Crystal record: MnGa2O4 (C2/m)

The starting structure is a calculated one from the Alexandria database (agm003455066).

HSE06: hybrid DFT (our DFT code), gave the structure
r2SCAN: meta-GGA DFT (our DFT code), relaxed for itself

Computing times, on virtual CPUs of a shared AMD EPYC server
Method | k-points | One run
HSE06 (our DFT code) | 8×6×8 | 44 s on 6 CPUs
HSE06 (VASP) | 5×3×5 | not given
r2SCAN (our DFT code) | 8×6×8 | 55 s on 1 CPU
r2SCAN+rVV10 (our DFT code) | 8×6×8 | 53 s on 1 CPU
HISS (our DFT code) | 5×3×5 | 73 s on 1 CPU
PBEsol+DMFT (w2dynamics) | 12×8×12 | not given
One run is the wall time to compute the 7-atom cell from scratch, at fixed geometry with those k-points, plus any analysis of its bands, orbitals and charges, which differs between methods. Semilocal runs correct the energies, forces and stresses of HSE06 (VASP) and HISS (our DFT code) for a coarse k-mesh, and a single run's time leaves them out. DMFT's k-points and times are for primitive cells, which can have fewer atoms, and one run covers its bands and all the iterations of its loop.

The formation energy's elemental references include antiferromagnetic fcc Mn. Bulk MnGa2O4 was computed with parallel spins. At its relaxed geometry under PBEsol, the lower of two antiparallel starts ends about 80 meV per magnetic atom lower, so the moment, gap and stability given are not the ground state's.

Band gap (eV): HSE06 gives 2.71, r2SCAN gives 1.17
Formation energy (eV/atom): HSE06 gives −1.884, r2SCAN gives −1.972
Spin moment per atom (μB): HSE06 gives 0.71, r2SCAN gives 0.71
Volume per atom (Å³): HSE06 gives 10.78, r2SCAN gives 10.75

In HSE06 the conduction edge is mainly Ga s and O s. The hybrid HISS in our DFT code disagrees on the band gap, giving 3.83 eV. PBEsol in our DFT code disagrees on the band gap, giving 0.24 eV. Dynamical mean-field theory (PBEsol+DMFT in w2dynamics; U = 6.8 eV and J = 0.76 eV on Mn d; a static U of 8 eV on O p) describes the paramagnet at 600 K. Such results depend on U and J, and a gap is typically 0.6 eV off. The paramagnet is an insulator, whose gap is set by a wide band with few states. It has a gap of about 3.2 eV and unscreened d moments of up to 4.9 μB.

A sample of this composition has been made, with a cell that fits Fd-3m (Casado et al., 1982).

At 0 K, PBEsol in our DFT code finds no imaginary vibration at the zone centre, though the machine-learned potential SevenNet-l3i5 finds almost no stiffness against one strain.

The crystal is monoclinic (C2/m). Its primitive cell in JSON:
{"lattice_angstrom": [[0.0, 2.9963, 0.0], [-2.1137, 0.0, 4.5211], [5.5765, -1.4981, -0.0108]], "species": ["O", "O", "O", "O", "Mn", "Ga", "Ga"], "fractional": [[0.1428, 0.4578, 0.2857], [0.8572, 0.5422, 0.7143], [0.3526, 0.0047, 0.7053], [0.6474, 0.9953, 0.2947], [0.0, 0.0, 0.0], [0.2811, 0.2868, 0.5623], [0.7189, 0.7132, 0.4377]]}